Monoclinic Ag2CdGeSe3S from first principles

Ag2CdGeSe3S was derived from Ag2CdGeS4 (I-42m) by replacing 75% of the S by Se in an ordered pattern.

Method
The geometry is from r2SCAN (our DFT code, 500 eV cutoff) under symmetry constraints. Single-point runs followed with the hybrid HSE06 (VASP). Values from PBEsol (our DFT code) follow a separate relaxation.

Computing times, on virtual CPUs of a shared Intel Xeon server
Method | k-points | One run
r2SCAN (our DFT code) | 7×7×7 | 6.7 min on 4 CPUs
PBEsol (our DFT code) | 7×7×7 | 3.4 min on 2 CPUs
TASK (GPAW) | 7×7×7 | not given
HSE06 (VASP) | 3×3×3 | not given
One run is the wall time to compute the 8-atom cell from scratch, at fixed geometry with those k-points, plus any analysis of its bands, orbitals and charges, which differs between methods. Semilocal runs correct the energies, forces and stresses of HSE06 (VASP) for a coarse k-mesh, and a single run's time leaves them out.

The formation energy's elemental references include the S8 molecule. The HSE06 k-mesh is coarse, which can put its gap about 0.05 eV off.

Properties
Band gap (eV): r2SCAN gives 0.43, HSE06 gives 1.03, PBEsol gives 0.00
Formation energy (eV/atom): r2SCAN gives −0.388, PBEsol gives −0.278
Volume per atom (Å³): r2SCAN gives 25.50, PBEsol gives 24.76
Harmonic-mean electron mass (m_e): r2SCAN gives 0.083
Harmonic-mean hole mass (m_e): r2SCAN gives 0.22

In r2SCAN the gap is direct; the valence edge is mainly Se p and Ag d.

Stability
At 0 K, r2SCAN finds no imaginary vibration at the zone centre.

Structure
The crystal is monoclinic (Cm). Its primitive cell in extended XYZ format, in Å:
8
Lattice="-2.9446 6.0303 -2.9087 2.9087 6.0303 2.9446 2.9079 -6.0479 -2.9079" pbc="T T T"
Se 4.221 -1.428 -1.542
Se 1.605 1.504 -1.605
Se 1.542 -1.428 -4.221
S 1.306 7.375 -1.306
Ge 0.017 6.059 -0.017
Ag 2.965 2.947 0.166
Ag -0.166 2.947 -2.965
Cd 0.015 0.044 -0.015

Cd has 1 S at 2.60 and 3 Se at 2.67 to 2.68 Å; Ag has 1 S at 2.51 and 3 Se at 2.64 to 2.66 Å; Ge has 1 S at 2.25 and 3 Se at 2.38 to 2.39 Å.